Relaxed structures: Ge9C

Films of Ge9C with (11-20) faces were cut to different thicknesses. Each has the bulk's composition, and bare surfaces. Indices refer to the conventional cell of the ordered crystal (R3m). On the cubic axes of the simpler crystal in which C and Ge aren't told apart, (11-20) is of the type {110}. The in-plane lattice was held at the bulk's, and all atoms relaxed.

Ge9C (R3m), relaxed in r2SCAN:
{"group": "R3m", "cell": {"a": 3.884, "c": 47.559}, "sites": [["C", "3a", 0, 0, 0.4014], ["Ge", "3a", 0, 0, 0.0045], ["Ge", "3a", 0, 0, 0.0561], ["Ge", "3a", 0, 0, 0.1984], ["Ge", "3a", 0, 0, 0.2498], ["Ge", "3a", 0, 0, 0.4432], ["Ge", "3a", 0, 0, 0.6015], ["Ge", "3a", 0, 0, 0.653], ["Ge", "3a", 0, 0, 0.7954], ["Ge", "3a", 0, 0, 0.8466]]}

The (11-20) surface of Ge9C (R3m), 3.9 Å film, relaxed in r2SCAN:
20
Lattice="16.0114 -0.0066 0 -0.9393 6.6608 0 0 0 14.9382" pbc="T T F"
Ge 12.849 0.65 6.06
Ge 6.217 1.46 6.132
Ge 9.138 4.247 6.107
Ge -0.267 3.57 6.172
Ge 14.944 1.418 7.105
Ge 8.319 2.197 7.239
Ge 11.175 5.194 7.173
Ge 1.85 4.063 7.357
C 2.52 5.877 7.399
C 2.99 2.547 7.539
Ge 4.849 2.931 7.465
Ge 4.379 6.261 7.473
Ge 2.32 0.733 7.581
Ge 7.85 5.527 7.699
Ge 11.644 1.864 7.766
Ge 14.474 4.749 7.833
Ge 0.202 0.24 8.766
Ge 9.608 0.917 8.831
Ge 5.747 4.79 8.806
Ge 12.379 3.98 8.878

The (11-20) surface of Ge9C (R3m), 3.9 Å film, relaxed in PBEsol:
20
Lattice="16.0286 0 0 -0.9375 6.6485 0 0 0 14.9382" pbc="T T F"
Ge 12.888 0.641 6.045
Ge 6.236 1.454 6.128
Ge -0.268 3.567 6.136
Ge 9.197 4.183 6.106
Ge 14.943 1.454 7.146
Ge 11.165 5.225 7.234
Ge 8.323 2.179 7.293
Ge 1.836 4.071 7.355
C 2.514 5.879 7.406
C 2.983 2.555 7.532
Ge 4.848 2.927 7.462
Ge 4.379 6.251 7.477
Ge 2.304 0.747 7.583
Ge 7.855 5.503 7.645
Ge 11.634 1.901 7.705
Ge 14.474 4.778 7.793
Ge 0.201 0.243 8.802
Ge 9.666 0.859 8.832
Ge 5.767 4.778 8.81
Ge 12.419 3.965 8.893

The (11-20) surface of Ge9C (R3m), 5.8 Å film, relaxed in r2SCAN:
30
Lattice="16.0114 -0.0066 0 -0.9393 6.6608 0 0 0 16.8765" pbc="T T F"
Ge 5.608 2.052 6.008
Ge -0.308 3.659 6.047
Ge 11.648 4.853 6.009
Ge 8.043 2.275 6.517
Ge 9.275 4.414 6.625
Ge 15.029 1.42 6.948
Ge 12.753 0.468 7.011
Ge 4.433 6.393 6.958
Ge 2.014 3.889 7.066
C 2.668 5.774 7.673
Ge 2.447 0.599 8.438
Ge 9.074 1.257 8.438
Ge 11.406 1.882 8.438
C 2.914 2.631 8.438
Ge 4.961 2.623 8.438
Ge 14.941 4.075 8.438
Ge 12.174 4.255 8.438
Ge 5.775 4.999 8.438
Ge 8.114 5.499 8.438
Ge -0.762 6.598 8.438
C 2.668 5.774 9.203
Ge 2.014 3.889 9.81
Ge 12.753 0.468 9.865
Ge 15.029 1.42 9.929
Ge 4.433 6.393 9.918
Ge 9.275 4.414 10.251
Ge 8.043 2.275 10.36
Ge -0.308 3.659 10.829
Ge 5.608 2.052 10.869
Ge 11.648 4.853 10.867

The (11-20) surface of Ge9C (R3m), 5.8 Å film, relaxed in PBEsol:
30
Lattice="16.0286 0 0 -0.9375 6.6485 0 0 0 16.8765" pbc="T T F"
Ge 5.579 2.096 6.003
Ge -0.308 3.667 6.033
Ge 11.728 4.831 6.005
Ge 8.013 2.302 6.544
Ge 9.379 4.375 6.693
Ge 12.761 0.454 7.043
Ge 15.034 1.436 6.957
Ge 4.436 6.42 6.977
Ge 2.018 3.89 7.059
C 2.67 5.768 7.677
Ge 2.427 0.603 8.438
Ge 9.039 1.239 8.438
Ge 11.377 1.896 8.438
C 2.89 2.626 8.438
Ge 4.938 2.592 8.438
Ge 15.011 4.029 8.438
Ge 12.224 4.25 8.438
Ge 5.774 4.971 8.438
Ge 8.124 5.471 8.438
Ge -0.782 6.555 8.438
C 2.67 5.768 9.199
Ge 12.761 0.454 9.833
Ge 2.018 3.89 9.817
Ge 15.034 1.436 9.92
Ge 4.436 6.42 9.9
Ge 9.379 4.375 10.183
Ge 8.013 2.302 10.333
Ge -0.308 3.667 10.843
Ge 5.579 2.096 10.873
Ge 11.728 4.831 10.872

The (11-20) surface of Ge9C (R3m), 7.8 Å film, relaxed in r2SCAN:
40
Lattice="16.0114 -0.0066 0 -0.9393 6.6608 0 0 0 18.8147" pbc="T T F"
Ge 11.466 4.694 5.95
Ge -0.186 3.712 6.043
Ge 5.682 2.091 6.066
Ge 8.892 4.676 6.058
Ge 12.975 0.318 6.719
Ge 8.078 2.479 6.73
Ge 15.134 1.429 6.784
Ge 4.305 6.455 6.939
Ge 1.991 3.956 7.306
C 2.555 5.829 7.291
Ge 9.369 1.126 8.323
Ge 12.225 4.11 8.262
Ge 14.702 4.282 8.263
Ge 8.032 5.342 8.333
Ge 11.775 1.659 8.398
Ge 4.915 2.822 8.372
Ge 0.155 0.04 8.485
Ge 2.594 0.402 8.517
C 2.92 2.644 8.488
Ge 5.606 5.148 8.471
Ge 6.076 1.818 10.344
Ge -0.315 3.37 10.33
Ge 2.125 3.732 10.298
C 2.451 5.974 10.327
Ge 11.305 4.989 10.417
Ge 4.446 6.152 10.443
Ge 8.502 2.012 10.482
Ge 8.899 4.456 10.491
Ge 12.695 0.78 10.553
Ge 15.172 0.951 10.551
Ge 2.461 0.625 11.509
C 3.024 2.499 11.524
Ge 4.774 3.125 11.875
Ge 14.664 4.76 12.031
Ge 12.506 3.649 12.095
Ge 7.609 5.809 12.084
Ge 5.212 5.421 12.749
Ge 0.283 0.382 12.772
Ge 9.362 1.346 12.756
Ge 11.935 1.364 12.865

The (11-20) surface of Ge9C (R3m), 7.8 Å film, relaxed in PBEsol:
40
Lattice="16.0286 0 0 -0.9375 6.6485 0 0 0 18.8147" pbc="T T F"
Ge 11.537 4.7 5.923
Ge -0.179 3.732 6.018
Ge 5.679 2.122 6.058
Ge 8.963 4.663 6.077
Ge 13.021 0.323 6.76
Ge 15.158 1.48 6.823
Ge 8.069 2.504 6.773
Ge 4.313 6.476 6.956
Ge 1.978 3.956 7.316
C 2.568 5.822 7.313
Ge 9.37 1.088 8.309
Ge 12.219 4.116 8.257
Ge 14.71 4.245 8.252
Ge 8.043 5.282 8.344
Ge 11.772 1.66 8.403
Ge 4.892 2.806 8.373
Ge 0.152 0.022 8.491
Ge 2.594 0.403 8.543
C 2.898 2.63 8.503
Ge 5.606 5.132 8.478
Ge 6.075 1.808 10.337
Ge -0.317 3.346 10.323
Ge 2.126 3.727 10.272
C 2.43 5.954 10.311
Ge 11.303 4.985 10.411
Ge 4.423 6.13 10.442
Ge 8.512 1.957 10.471
Ge 8.901 4.412 10.506
Ge 12.688 0.792 10.558
Ge 15.179 0.921 10.563
Ge 2.447 0.632 11.499
C 3.037 2.498 11.502
Ge 4.782 3.151 11.858
Ge 14.69 4.804 11.992
Ge 7.601 5.828 12.041
Ge 12.552 3.647 12.055
Ge 9.432 1.339 12.737
Ge 0.289 0.408 12.797
Ge 5.211 5.446 12.757
Ge 12.006 1.375 12.891
